Relaxed structures: CaAl2O4

In CaAl2O4, one Al atom in 8 (site 1 of 2) was replaced by Na or Re. All runs used one cell of 28 atoms, in which the atoms and the lattice relaxed.

Na substituting for Al (site 1 of 2) in CaAl2O4 (P21/m), 1 in 8, spin-polarized, relaxed in r2SCAN:
28
Lattice="-5.649 3.775 0.0178 5.649 3.775 -0.0178 1.4188 -3.775 -7.0546" pbc="T T T"
O -0.565 -0.944 -6.472
O 1.991 -0.944 -6.452
O 2.009 2.831 -6.489
O -0.52 2.831 -6.367
Al 2.129 0.959 -6.251
Al -3.52 0.929 -6.233
Al -0.706 0.901 -6.101
Al 4.943 0.986 -6.118
O -2.173 0.891 -4.881
O 0.751 0.956 -4.915
O 3.476 0.997 -4.898
O 0.751 4.706 -4.915
Ca 2.104 2.831 -4.062
Ca 2.095 -0.944 -4.006
Ca -0.718 0.942 -3.058
Ca -0.718 4.72 -3.058
O 0.421 -0.944 -2.352
O -1.846 2.831 -2.346
O 0.696 2.831 -2.137
O 3.523 2.831 -2.119
Na -3.527 2.831 -1.029
Al 2.096 2.831 -1.036
Al -0.743 2.831 -0.851
Al 4.961 2.831 -0.871
O -0.692 0.942 -0.532
O -0.692 4.72 -0.532
O 2.169 4.491 -0.343
O -3.48 4.946 -0.326

Na substituting for Al (site 1 of 2) in CaAl2O4 (P21/m), 1 in 8, spin-polarized, relaxed in PBEsol:
28
Lattice="-5.6393 3.7969 0.0123 5.6393 3.7969 -0.0123 1.4096 -3.7969 -7.001" pbc="T T T"
O -0.57 -0.949 -6.406
O 2.025 -0.949 -6.414
O -0.589 2.848 -6.39
O 1.997 2.848 -6.421
Al -3.521 0.929 -6.186
Al 2.118 0.969 -6.198
Al -0.713 0.925 -6.065
Al 4.926 0.973 -6.077
O 0.746 0.958 -4.864
O 0.746 4.738 -4.864
O -2.177 0.908 -4.831
O 3.462 0.99 -4.843
Ca 2.097 -0.949 -3.997
Ca 2.102 2.848 -4.006
Ca -0.716 0.946 -3.03
Ca -0.716 4.75 -3.03
O 0.406 -0.949 -2.343
O -1.823 2.848 -2.344
O 0.71 2.848 -2.116
O 3.514 2.848 -2.125
Na -3.519 2.848 -1.04
Al 2.114 2.848 -0.951
Al -0.721 2.848 -0.831
Al 4.925 2.848 -0.842
O -0.694 0.949 -0.532
O -0.694 4.746 -0.532
O 2.149 4.571 -0.367
O -3.491 4.921 -0.355

Na substituting for Al (site 1 of 2) in CaAl2O4 (P21/m), 1 in 8, spin-polarized, relaxed in r2SCAN+rVV10:
28
Lattice="-5.6359 3.7669 0.0148 5.6359 3.7669 -0.0148 1.4118 -3.7669 -7.0298" pbc="T T T"
O 2.002 2.825 -6.463
O -0.57 -0.942 -6.444
O 1.993 -0.942 -6.437
O -0.529 2.825 -6.344
Al -3.514 0.927 -6.214
Al 2.122 0.957 -6.229
Al -0.709 0.9 -6.079
Al 4.927 0.983 -6.094
O -2.172 0.893 -4.862
O 0.746 0.953 -4.895
O 3.464 0.991 -4.877
O 0.746 4.698 -4.895
Ca 2.092 -0.942 -3.994
Ca 2.097 2.825 -4.043
Ca -0.718 0.939 -3.047
Ca -0.718 4.711 -3.047
O 0.422 -0.942 -2.343
O -1.845 2.825 -2.339
O 0.691 2.825 -2.135
O 3.514 2.825 -2.113
Na -3.519 2.825 -1.027
Al 2.087 2.825 -1.025
Al 4.946 2.825 -0.862
Al -0.741 2.825 -0.845
O -0.691 0.94 -0.532
O -0.691 4.71 -0.532
O 2.166 4.491 -0.349
O -3.47 4.926 -0.334

Re substituting for Al (site 1 of 2) in CaAl2O4 (P21/m), 1 in 8, spin-polarized, relaxed in r2SCAN:
28
Lattice="-5.6688 3.7996 0.0078 5.6688 3.7996 -0.0078 1.4115 -3.7996 -6.9191" pbc="T T T"
O -0.624 -0.95 -6.412
O 2.129 -0.95 -6.385
O 4.941 -0.95 -6.412
O 2.039 2.85 -6.406
Al 2.119 0.939 -6.115
Al -3.55 0.961 -6.107
Al 4.957 0.943 -6.015
Al -0.712 0.957 -6.007
O -2.176 0.914 -4.815
O 0.75 0.961 -4.813
O 3.493 0.985 -4.823
O 0.75 4.738 -4.813
Ca 2.116 -0.95 -3.875
Ca 2.115 2.85 -3.936
Ca -0.712 0.945 -2.979
Ca -0.712 4.755 -2.979
O 0.44 -0.95 -2.2
O -1.863 2.85 -2.212
O 0.719 2.85 -2.074
O 3.533 2.85 -2.103
Re -3.534 2.85 -0.969
Al 2.143 2.85 -0.888
Al -0.662 2.85 -0.783
Al 4.885 2.85 -0.789
O -0.706 0.95 -0.501
O -0.706 4.75 -0.501
O 2.129 4.693 -0.482
O -3.54 4.806 -0.474

Re substituting for Al (site 1 of 2) in CaAl2O4 (P21/m), 1 in 8, spin-polarized, relaxed in PBEsol:
28
Lattice="-5.6592 3.8037 0.0065 5.6592 3.8037 -0.0065 1.4074 -3.8037 -6.8988" pbc="T T T"
O -0.631 -0.951 -6.39
O 2.129 -0.951 -6.367
O 4.926 -0.951 -6.391
O 2.039 2.853 -6.383
Al 2.115 0.939 -6.091
Al -3.544 0.963 -6.084
Al 4.946 0.945 -5.992
Al -0.713 0.957 -5.985
O -2.175 0.914 -4.788
O 0.748 0.964 -4.786
O 3.484 0.988 -4.794
O 0.748 4.742 -4.786
Ca 2.111 2.853 -3.925
Ca 2.111 -0.951 -3.85
Ca -0.712 0.945 -2.97
Ca -0.712 4.76 -2.97
O 0.45 -0.951 -2.199
O -1.872 2.853 -2.212
O 0.712 2.853 -2.086
O 3.532 2.853 -2.114
Re -3.529 2.853 -0.967
Al 2.138 2.853 -0.893
Al -0.665 2.853 -0.786
Al 4.881 2.853 -0.79
O -0.706 0.951 -0.505
O 2.126 4.706 -0.491
O -3.533 4.803 -0.485
O -0.705 4.755 -0.505

Re substituting for Al (site 1 of 2) in CaAl2O4 (P21/m), 1 in 8, spin-polarized, relaxed in r2SCAN+rVV10:
28
Lattice="-5.6578 3.7889 0.0078 5.6578 3.7889 -0.0078 1.4087 -3.7889 -6.9016" pbc="T T T"
O -0.624 -0.947 -6.391
O 2.125 -0.947 -6.367
O 4.931 -0.947 -6.391
O 2.035 2.842 -6.387
Al 2.115 0.937 -6.098
Al -3.543 0.958 -6.09
Al 4.947 0.94 -5.996
Al -0.711 0.954 -5.988
O -2.173 0.911 -4.799
O 0.75 0.959 -4.797
O 3.485 0.983 -4.807
O 0.75 4.725 -4.797
Ca 2.112 -0.947 -3.867
Ca 2.111 2.842 -3.925
Ca -0.71 0.942 -2.973
Ca -0.71 4.741 -2.973
O 0.44 -0.947 -2.198
O -1.86 2.842 -2.21
O 0.716 2.842 -2.073
O 3.527 2.842 -2.101
Re -3.527 2.842 -0.969
Al 2.138 2.842 -0.888
Al -0.662 2.842 -0.782
Al 4.876 2.842 -0.788
O -0.705 0.947 -0.502
O -0.705 4.736 -0.502
O 2.125 4.679 -0.484
O -3.533 4.794 -0.476
